Relaxed structures: PdNi2Si4

In PdNi2Si4, one Si atom in 16 (9-fold site) was replaced by Al or Ga. All runs used one cell of 28 atoms, in which the atoms and the lattice relaxed.

PdNi2Si4 (R-3m), relaxed in HSE06:
{"group": "R-3m", "cell": {"a": 3.658, "c": 24.431}, "sites": [["Ni", "6c", 0, 0, 0.1033], ["Pd", "3a", 0, 0, 0], ["Si", "6c", 0, 0, 0.1971], ["Si", "6c", 0, 0, 0.3948]]}

PdNi2Si4 (R-3m), relaxed in HSE12:
{"group": "R-3m", "cell": {"a": 3.65, "c": 24.393}, "sites": [["Ni", "6c", 0, 0, 0.1033], ["Pd", "3a", 0, 0, 0], ["Si", "6c", 0, 0, 0.1972], ["Si", "6c", 0, 0, 0.3951]]}

Al substituting for Si (9-fold site) in PdNi2Si4 (R-3m), 1 in 16, relaxed in r2SCAN:
{"group": "R3m", "cell": {"a": 7.339, "c": 24.521}, "sites": [["Al", "3a", 0, 0, 0.8849], ["Ni", "3a", 0, 0, 0.3981], ["Ni", "3a", 0, 0, 0.603], ["Ni", "9b", 0.0041, 0.5021, 0.3968], ["Ni", "9b", 0.1684, 0.3369, 0.9373], ["Pd", "3a", 0, 0, 0.5004], ["Pd", "9b", 0.1806, 0.3612, 0.8332], ["Si", "3a", 0, 0, 0.0997], ["Si", "3a", 0, 0, 0.3049], ["Si", "3a", 0, 0, 0.696], ["Si", "9b", 0.1669, 0.3338, 0.2291], ["Si", "9b", 0.1669, 0.3338, 0.0308], ["Si", "9b", 0.1672, 0.3344, 0.636], ["Si", "9b", 0.1677, 0.3353, 0.4411]]}

Al substituting for Si (9-fold site) in PdNi2Si4 (R-3m), 1 in 16, relaxed in PBEsol:
{"group": "R3m", "cell": {"a": 7.317, "c": 24.482}, "sites": [["Al", "3a", 0, 0, 0.8826], ["Ni", "3a", 0, 0, 0.3985], ["Ni", "3a", 0, 0, 0.6026], ["Ni", "9b", 0.0053, 0.5026, 0.3971], ["Ni", "9b", 0.168, 0.336, 0.937], ["Pd", "3a", 0, 0, 0.5004], ["Pd", "9b", 0.1827, 0.3655, 0.833], ["Si", "3a", 0, 0, 0.0998], ["Si", "3a", 0, 0, 0.3047], ["Si", "3a", 0, 0, 0.6957], ["Si", "9b", 0.167, 0.334, 0.0308], ["Si", "9b", 0.1672, 0.3343, 0.2281], ["Si", "9b", 0.1673, 0.3345, 0.636], ["Si", "9b", 0.1679, 0.3358, 0.4431]]}

Al substituting for Si (9-fold site) in PdNi2Si4 (R-3m), 1 in 16, relaxed in HSE06:
{"group": "R3m", "cell": {"a": 7.311, "c": 24.563}, "sites": [["Al", "3a", 0, 0, 0.3831], ["Ni", "3a", 0, 0, 0.1029], ["Ni", "3a", 0, 0, 0.898], ["Ni", "9b", 0.0051, 0.5026, 0.8969], ["Ni", "9b", 0.1679, 0.3358, 0.4374], ["Pd", "3a", 0, 0, 0.0003], ["Pd", "9b", 0.1822, 0.3644, 0.3331], ["Si", "3a", 0, 0, 0.1955], ["Si", "3a", 0, 0, 0.5994], ["Si", "3a", 0, 0, 0.805], ["Si", "9b", 0.1667, 0.3334, 0.7291], ["Si", "9b", 0.1668, 0.3336, 0.5307], ["Si", "9b", 0.167, 0.334, 0.1363], ["Si", "9b", 0.1675, 0.335, 0.9417]]}

Al substituting for Si (9-fold site) in PdNi2Si4 (R-3m), 1 in 16, relaxed in HSE12:
{"group": "R3m", "cell": {"a": 7.293, "c": 24.531}, "sites": [["Al", "3a", 0, 0, 0.617], ["Ni", "3a", 0, 0, 0.1021], ["Ni", "3a", 0, 0, 0.8971], ["Ni", "9b", 0.0022, 0.5011, 0.8959], ["Ni", "9b", 0.1693, 0.3385, 0.4364], ["Pd", "3a", 0, 0, 0.9997], ["Pd", "9b", 0.0316, 0.5158, 0.0002], ["Si", "3a", 0, 0, 0.195], ["Si", "3a", 0, 0, 0.4009], ["Si", "3a", 0, 0, 0.8045], ["Si", "9b", 0.0001, 0.5, 0.8027], ["Si", "9b", 0.0005, 0.5002, 0.1969], ["Si", "9b", 0.0014, 0.5007, 0.3919], ["Si", "9b", 0.1668, 0.3335, 0.9373]]}

Ga substituting for Si (9-fold site) in PdNi2Si4 (R-3m), 1 in 16, relaxed in r2SCAN:
{"group": "R3m", "cell": {"a": 7.34, "c": 24.548}, "sites": [["Ga", "3a", 0, 0, 0.6159], ["Ni", "3a", 0, 0, 0.1025], ["Ni", "3a", 0, 0, 0.8971], ["Ni", "9b", 0.0023, 0.5012, 0.8958], ["Ni", "9b", 0.1687, 0.3375, 0.4363], ["Pd", "3a", 0, 0, 0.9999], ["Pd", "9b", 0.0298, 0.5149, 0.0002], ["Si", "3a", 0, 0, 0.1956], ["Si", "3a", 0, 0, 0.3996], ["Si", "3a", 0, 0, 0.8038], ["Si", "9b", 0.0001, 0.5, 0.6042], ["Si", "9b", 0.1667, 0.3334, 0.7261], ["Si", "9b", 0.1668, 0.3335, 0.1358], ["Si", "9b", 0.1669, 0.3339, 0.5301]]}

Ga substituting for Si (9-fold site) in PdNi2Si4 (R-3m), 1 in 16, relaxed in PBEsol:
{"group": "R3m", "cell": {"a": 7.318, "c": 24.5}, "sites": [["Ga", "3a", 0, 0, 0.1176], ["Ni", "3a", 0, 0, 0.3975], ["Ni", "3a", 0, 0, 0.6021], ["Ni", "9b", 0.0015, 0.5007, 0.3963], ["Ni", "9b", 0.1693, 0.3385, 0.936], ["Pd", "3a", 0, 0, 0.4998], ["Pd", "9b", 0.0332, 0.5166, 0.5003], ["Si", "3a", 0, 0, 0.304], ["Si", "3a", 0, 0, 0.6958], ["Si", "3a", 0, 0, 0.8995], ["Si", "9b", 0.0001, 0.5001, 0.3024], ["Si", "9b", 0.0006, 0.5003, 0.1052], ["Si", "9b", 0.0007, 0.5003, 0.8908], ["Si", "9b", 0.1668, 0.3336, 0.0302]]}

Ga substituting for Si (9-fold site) in PdNi2Si4 (R-3m), 1 in 16, relaxed in HSE06:
{"group": "R3m", "cell": {"a": 7.313, "c": 24.587}, "sites": [["Ga", "3a", 0, 0, 0.6178], ["Ni", "3a", 0, 0, 0.1026], ["Ni", "3a", 0, 0, 0.8973], ["Ni", "9b", 0.0015, 0.5008, 0.8957], ["Ni", "9b", 0.1693, 0.3386, 0.4361], ["Pd", "3a", 0, 0, 0.9999], ["Pd", "9b", 0.034, 0.517, 0.0002], ["Si", "3a", 0, 0, 0.1954], ["Si", "3a", 0, 0, 0.4002], ["Si", "3a", 0, 0, 0.8044], ["Si", "9b", 0.1668, 0.3336, 0.7255], ["Si", "9b", 0.1669, 0.3337, 0.1359], ["Si", "9b", 0.1669, 0.3338, 0.9375], ["Si", "9b", 0.1671, 0.3342, 0.5298]]}

Ga substituting for Si (9-fold site) in PdNi2Si4 (R-3m), 1 in 16, relaxed in HSE12:
{"group": "R3m", "cell": {"a": 7.296, "c": 24.554}, "sites": [["Ga", "3a", 0, 0, 0.1179], ["Ni", "3a", 0, 0, 0.3973], ["Ni", "3a", 0, 0, 0.6027], ["Ni", "9b", 0.0013, 0.5006, 0.3957], ["Ni", "9b", 0.1693, 0.3387, 0.9361], ["Pd", "3a", 0, 0, 0.5], ["Pd", "9b", 0.0344, 0.5172, 0.5002], ["Si", "3a", 0, 0, 0.3044], ["Si", "3a", 0, 0, 0.6954], ["Si", "3a", 0, 0, 0.9004], ["Si", "9b", 0.1669, 0.3339, 0.6359], ["Si", "9b", 0.167, 0.3339, 0.2258], ["Si", "9b", 0.167, 0.334, 0.4372], ["Si", "9b", 0.1671, 0.3343, 0.0298]]}
